Relaxed structures: Cr2PI

A uniaxial stress strained Cr2PI along [001]. Positive strain is tensile. Indices refer to the conventional cell of the ordered crystal (Amm2). The atoms and the rest of the lattice relaxed, so that the only stress is the imposed one.

Cr2PI (Pmn21), -1% uniaxial strain along [001], spin-polarized, relaxed in PBE (VASP):
{"group": "Pmn2_1", "cell": {"a": 3.789, "b": 6.7, "c": 6.252}, "sites": [["Cr", "2a", 0, 0.1805, 0.0047], ["Cr", "2a", 0, 0.8191, 0.0037], ["I", "2a", 0, 0.499, 0.328], ["P", "2a", 0, 0.0007, 0.6636]]}

Cr2PI (Pmn21), +1% uniaxial strain along [001], spin-polarized, relaxed in PBE (VASP):
{"group": "Pmn2_1", "cell": {"a": 3.759, "b": 6.671, "c": 6.379}, "sites": [["Cr", "2a", 0, 0.1803, 0.0032], ["Cr", "2a", 0, 0.8195, 0.0027], ["I", "2a", 0, 0.4995, 0.3282], ["P", "2a", 0, 0.0004, 0.6659]]}

Cr2PI (Pmn21), +2% uniaxial strain along [001], spin-polarized, relaxed in PBE (VASP):
{"group": "Pmn2_1", "cell": {"a": 3.745, "b": 6.657, "c": 6.442}, "sites": [["Cr", "2a", 0, 0.1802, 0.0025], ["Cr", "2a", 0, 0.8197, 0.0021], ["I", "2a", 0, 0.4997, 0.3286], ["P", "2a", 0, 0.0003, 0.6668]]}

Cr2PI (Pmn21), +2% uniaxial strain along [001], other dimensions held, spin-polarized, relaxed in PBE (VASP):
{"group": "Pmn2_1", "cell": {"a": 3.774, "b": 6.685, "c": 6.442}, "sites": [["Cr", "2a", 0, 0.1795, 0.0029], ["Cr", "2a", 0, 0.8204, 0.0028], ["I", "2a", 0, 0.4999, 0.3278], ["P", "2a", 0, 0.0001, 0.6665]]}
